Relaxed structures: ZrN

The amount of C in ZrN was varied, by putting it in place of one N atom in cells of 32, 16 and 8 atoms. In each cell the atoms and the lattice relaxed.

C substituting for N in ZrN (Fm-3m), 6.25% C, relaxed in PBE (GPAW):
{"group": "Im-3m", "cell": {"a": 9.183}, "sites": [["C", "2a", 0, 0, 0], ["N", "6b", 0, 0, 0.5], ["N", "24h", 0, 0.2506, 0.2506], ["Zr", "8c", 0.25, 0.25, 0.25], ["Zr", "12d", 0, 0.25, 0.5], ["Zr", "12e", 0, 0, 0.2485]]}

C substituting for N in ZrN (Fm-3m), 12.5% C, relaxed in PBE (GPAW):
{"group": "Fm-3m", "cell": {"a": 9.2}, "sites": [["C", "4a", 0, 0, 0], ["N", "4b", 0, 0, 0.5], ["N", "24d", 0, 0.25, 0.25], ["Zr", "8c", 0.25, 0.25, 0.25], ["Zr", "24e", 0, 0, 0.2478]]}

C substituting for N in ZrN (Fm-3m), 25% C, relaxed in PBE (GPAW):
{"group": "Pm-3m", "cell": {"a": 4.613}, "sites": [["C", "1a", 0, 0, 0], ["N", "3c", 0, 0.5, 0.5], ["Zr", "1b", 0.5, 0.5, 0.5], ["Zr", "3d", 0, 0, 0.5]]}
